In6P3AsSb2 (P3m1)

This crystal was modelled from Ga6P3AsSb2 (P3m1; itself made from GaP by substitution) by replacing Ga by In.

Our DFT code relaxed the cell in r2SCAN, with our DFT code's soft PAW datasets, plane waves to 500 eV, Gaussian smearing of 0.02 eV. A copy was also relaxed with PBEsol (our DFT code).

Computing times, on virtual CPUs of a shared AMD EPYC server
Method | k-points | One run
r2SCAN (our DFT code) | 6×6×1 | 54 s on 1 CPU
PBEsol (our DFT code) | 6×6×1 | 26 s on 1 CPU
r2SCAN+SOC (our DFT code) | 6×6×1 | 73 s on 2 CPUs
HSE06 (VASP) | 4×4×1 | not given
r2SCAN0 (VASP) | 4×4×1 | not given
One run is the wall time to compute the 12-atom cell from scratch, at fixed geometry with those k-points, plus any analysis of its bands, orbitals and charges, which differs between methods.

The formation energy's elemental references include orthorhombic P. For the thermal conductivity, force constants were fitted to randomly displaced supercells, with k-meshes of their own, for the phonons' Boltzmann equation with three-phonon, four-phonon and isotope scattering. The crystal is perfect, ordered and at its 0 K volume, and conduction and scattering by electrons are left out. With r2SCAN or PBEsol, half of about 90 measured crystals came within a fifth and nine in ten within a factor of 2, not counting the softest and most anharmonic, for which no value is given. Where a gap was too narrow for Born charges, long-range dipole forces are left out, which in tests changed a value by up to about 10%. A random alloy can conduct several times less than an ordered one, and tens of times less if its masses differ widely. A learned potential lacks long-range dipole forces, and is typically 10 to 25% from DFT.

The crystal is trigonal (P3m1). Its primitive cell in POSCAR format:
In6P3AsSb2
1.0
4.3509 0 0
-2.1755 3.768 0
0 0 21.4063
P In As Sb
3 6 1 2
Direct
0.3333 0.6667 0.3029
0.6667 0.3333 0.4587
0 0 0.6146
0 0 0.9989
0.3333 0.6667 0.1838
0.6667 0.3333 0.3389
0 0 0.4946
0.3333 0.6667 0.6504
0.6667 0.3333 0.8352
0.6667 0.3333 0.9583
0 0 0.1309
0.3333 0.6667 0.7827

Formation energy (eV/atom): r2SCAN gives −0.282, PBEsol gives −0.114
Volume per atom (Å³): r2SCAN gives 29.24, PBEsol gives 28.79
Mean lattice thermal conductivity at 300 K (W/(m K)): r2SCAN gives 10.8, PBEsol gives 8.3
Bulk modulus (GPa): PBEsol gives 54

It has no band gap in r2SCAN. r2SCAN0 typically makes a semiconductor's gap 0.7 eV too wide. The hybrid r2SCAN0 in the program VASP disagrees on the band gap, giving 0.69 eV.

At 0 K, r2SCAN finds no imaginary vibration at the zone centre.